Computed properties of CsKNb2O6 (Amm2)

This crystal was built from KNbO3 (Amm2) by making a 1 + 1 superlattice of K and Rb (100) planes, then replacing Rb by Cs.

Method
Structure relaxed by HSE06 in the program VASP. Also run on that structure: rSCAN (GPAW). Relaxed separately: r2SCAN (VASP) and the machine-learned potential SevenNet-l3i5.

Computing times, on virtual CPUs of a shared Intel Xeon server
Method | k-points | One run
HSE06 (VASP) | 4×4×2 | not given
r2SCAN (VASP) | 6×6×3 | not given
rSCAN (GPAW) | 6×6×3 | 8.4 min on 2 CPUs
MS0 (VASP) | 6×6×3 | not given
SCAN0 (VASP) | 3×3×2 | not given
SevenNet-l3i5 | n/a | under 1 s on 1 CPU
One run is the wall time to compute the 10-atom cell from scratch, at fixed geometry with those k-points, plus any analysis of its bands, orbitals and charges, which differs between methods. Semilocal runs correct the energies, forces and stresses of HSE06 (VASP) for a coarse k-mesh, and a single run's time leaves them out.

A machine-learned potential finds that this structure, once disturbed, distorts and gains at least 59 meV per atom. The HSE06 k-mesh is coarse, which can put its gap about 0.05 eV off.

Structure
The crystal is orthorhombic (Amm2). Its primitive cell in fractional coordinates:
a, b, c = 4.31, 4.31, 7.808 Å; α, β, γ = 90°, 90°, 90.61°
O 0.4842 0.5158 0
O 0.4628 0.5372 0.5
O 0.9554 0.5022 0.2624
O 0.9554 0.5022 0.7376
O 0.4978 0.0446 0.2624
O 0.4978 0.0446 0.7376
Cs 0.0105 0.9895 0
K 0.0163 0.9837 0.5
Nb 0.537 0.463 0.2557
Nb 0.537 0.463 0.7443

Properties
Property | Method and value
Band gap (eV) | HSE06 gives 4.44, r2SCAN gives 3.03, rSCAN gives 3.42
Formation energy (eV/atom) | HSE06 gives −2.531, r2SCAN gives −2.708, SevenNet-l3i5 gives −2.338
Volume per atom (Å³) | HSE06 gives 14.50, r2SCAN gives 14.24, SevenNet-l3i5 gives 14.83
Harmonic-mean electron mass (m_e) | r2SCAN gives 0.734
Highest TO phonon at Γ (cm⁻¹) | SevenNet-l3i5 gives 743

In HSE06 the gap is indirect; the valence edge is mainly O p; the conduction edge is mainly Nb d.

Stability
At 0 K, PBEsol in the program VASP finds it unstable against strain.